Relaxed structures: Cd3BeS3Se

In Cd3BeS3Se, one Se atom in 4 was replaced by Cl or As. All runs used one cell of 32 atoms, in which the atoms and the lattice relaxed.

Cd3BeS3Se (R3m), relaxed in r2SCAN (VASP):
{"group": "R3m", "cell": {"a": 8.007, "c": 9.934}, "sites": [["Be", "3a", 0, 0, 0.0094], ["Cd", "9b", 0.0057, 0.5028, 0.9958], ["S", "9b", 0.0377, 0.5189, 0.7415], ["Se", "3a", 0, 0, 0.7787]]}

Cl substituting for Se in Cd3BeS3Se (R3m), 1 in 4, relaxed in r2SCAN (VASP):
{"group": "R3m", "cell": {"a": 15.979, "c": 10.05}, "sites": [["Be", "3a", 0, 0, 0.0194], ["Be", "9b", 0.1679, 0.3359, 0.3415], ["Cd", "9b", 0.086, 0.1721, 0.6544], ["Cd", "9b", 0.1632, 0.0816, 0.3269], ["Cd", "18c", 0.0835, 0.4144, 0.6635], ["Cl", "3a", 0, 0, 0.7987], ["S", "9b", 0.0937, 0.1874, 0.4034], ["S", "9b", 0.148, 0.074, 0.0744], ["S", "18c", 0.0953, 0.4103, 0.41], ["Se", "9b", 0.1674, 0.3348, 0.113]]}

Cl substituting for Se in Cd3BeS3Se (R3m), 1 in 4, relaxed in PBEsol (Quantum ESPRESSO):
{"group": "R3m", "cell": {"a": 15.876, "c": 9.946}, "sites": [["Be", "3a", 0, 0, 0.0147], ["Be", "9b", 0.1676, 0.3352, 0.3415], ["Cd", "9b", 0.0878, 0.1756, 0.656], ["Cd", "9b", 0.163, 0.0815, 0.3261], ["Cd", "18c", 0.0837, 0.4143, 0.6644], ["Cl", "3a", 0, 0, 0.7932], ["S", "9b", 0.0933, 0.1866, 0.4041], ["S", "9b", 0.1478, 0.0739, 0.0731], ["S", "18c", 0.095, 0.4096, 0.4106], ["Se", "9b", 0.1675, 0.335, 0.113]]}

As substituting for Se in Cd3BeS3Se (R3m), 1 in 4, spin-polarized, relaxed in r2SCAN (VASP):
{"group": "R3m", "cell": {"a": 15.969, "c": 9.991}, "sites": [["As", "3a", 0, 0, 0.7868], ["Be", "3a", 0, 0, 0.013], ["Be", "9b", 0.1668, 0.3336, 0.3427], ["Cd", "9b", 0.0818, 0.1636, 0.6596], ["Cd", "9b", 0.1644, 0.0822, 0.3297], ["Cd", "18c", 0.085, 0.4152, 0.661], ["S", "9b", 0.093, 0.1861, 0.4078], ["S", "9b", 0.1488, 0.0744, 0.0772], ["S", "18c", 0.0933, 0.408, 0.4076], ["Se", "9b", 0.0006, 0.5003, 0.7792]]}

As substituting for Se in Cd3BeS3Se (R3m), 1 in 4, spin-polarized, relaxed in PBEsol (Quantum ESPRESSO):
{"group": "R3m", "cell": {"a": 15.842, "c": 9.904}, "sites": [["As", "3a", 0, 0, 0.7872], ["Be", "3a", 0, 0, 0.0137], ["Be", "9b", 0.1668, 0.3336, 0.3427], ["Cd", "9b", 0.0815, 0.163, 0.6596], ["Cd", "9b", 0.1644, 0.0822, 0.3297], ["Cd", "18c", 0.0851, 0.4151, 0.6607], ["S", "9b", 0.093, 0.186, 0.4079], ["S", "9b", 0.1489, 0.0745, 0.0771], ["S", "18c", 0.0931, 0.4079, 0.4076], ["Se", "9b", 0.0006, 0.5003, 0.7794]]}
